Relaxed structures: InTaO4

The outermost plane of O on both faces of a (001) film of InTaO4 was replaced by Se or Te. The film has 18 atoms in its cell. They relaxed, at the in-plane lattice that an earlier step gave it.

A (001) film of InTaO4, about 8 Å thick, relaxed in PBEsol (VASP):
18
Lattice="4.8405 0 0 0 5.8083 0 0 0 20.0872" pbc="T T F"
O 3.66 5.348 6.608
O 3.741 2.333 6.692
In 2.478 3.842 7.44
Ta 4.585 0.926 7.501
O 1.323 2.082 8.066
O 0.955 5.132 8.37
O 3.739 0.663 9.172
O 3.513 3.606 9.307
In 2.335 1.951 10.044
Ta 4.755 4.8 10.044
O 1.157 3.606 10.78
O 0.93 0.663 10.915
O 3.714 5.132 11.717
O 3.347 2.082 12.021
Ta 0.085 0.926 12.586
In 2.191 3.842 12.648
O 0.929 2.333 13.395
O 1.009 5.348 13.479

A (001) film of InTaO4, about 8 Å thick, relaxed in PBE (SIESTA):
18
Lattice="4.8405 0 0 0 5.8083 0 0 0 20.0872" pbc="T T F"
O 3.742 5.341 6.496
O 3.768 2.326 6.579
Ta 4.595 0.937 7.445
In 2.497 3.859 7.363
O 1.339 2.076 8.006
O 0.975 5.144 8.374
O 3.741 0.655 9.125
O 3.534 3.595 9.275
In 2.335 1.945 10.044
Ta 4.755 4.802 10.044
O 1.136 3.595 10.812
O 0.928 0.655 10.963
O 3.694 5.144 11.713
O 3.33 2.076 12.082
Ta 0.074 0.937 12.642
In 2.173 3.859 12.724
O 0.901 2.326 13.508
O 0.928 5.341 13.592

A (001) film of InTaO4, about 8 Å thick, with Se for the outermost O, relaxed in PBEsol (VASP):
18
Lattice="4.8405 0 0 0 5.8083 0 0 0 19.8707" pbc="T T F"
Se 0.853 5.279 5.591
Se 3.779 2.08 5.664
In 2.428 3.866 7.063
Ta 0.105 0.974 7.505
O 1.292 2.288 8.109
O 1.079 5.276 8.484
O 3.706 0.615 8.915
O 3.561 3.582 9.009
In 2.335 1.962 9.935
Ta 4.755 4.731 9.935
O 1.109 3.582 10.862
O 0.963 0.615 10.955
O 3.591 5.276 11.386
O 3.378 2.288 11.762
Ta 4.564 0.974 12.366
In 2.241 3.866 12.808
Se 0.891 2.08 14.207
Se 3.817 5.279 14.279

A (001) film of InTaO4, about 8 Å thick, with Se for the outermost O, relaxed in PBE (SIESTA):
18
Lattice="4.8405 0 0 0 5.8083 0 0 0 19.8707" pbc="T T F"
Se 3.6 1.761 5.55
Se 0.554 5.007 5.625
In 2.68 3.895 6.808
Ta 0.136 0.994 7.508
O 1.275 2.373 8.027
O 1.102 5.363 8.482
O 3.715 0.739 8.909
O 3.598 3.684 8.962
In 2.335 2.142 9.935
Ta 4.755 4.838 9.935
O 1.072 3.684 10.909
O 0.954 0.739 10.962
O 3.567 5.363 11.389
O 3.394 2.373 11.844
Ta 4.534 0.994 12.363
In 1.989 3.895 13.063
Se 4.116 5.007 14.246
Se 1.07 1.761 14.321

A (001) film of InTaO4, about 8 Å thick, with Te for the outermost O, relaxed in PBEsol (VASP):
18
Lattice="4.8405 0 0 0 5.8083 0 0 0 19.8707" pbc="T T F"
Te 3.435 1.712 5.419
Te 0.458 4.941 5.549
In 2.673 3.946 6.959
Ta 0.102 1.03 7.551
O 1.257 2.384 8.098
O 1.072 5.371 8.456
O 3.698 0.734 8.96
O 3.576 3.694 9.003
In 2.335 2.133 9.935
Ta 4.755 4.858 9.935
O 0.972 0.734 10.911
O 1.094 3.694 10.868
O 3.597 5.371 11.415
O 3.412 2.384 11.773
Ta 4.568 1.03 12.32
In 1.996 3.946 12.912
Te 4.211 4.941 14.322
Te 1.234 1.712 14.452
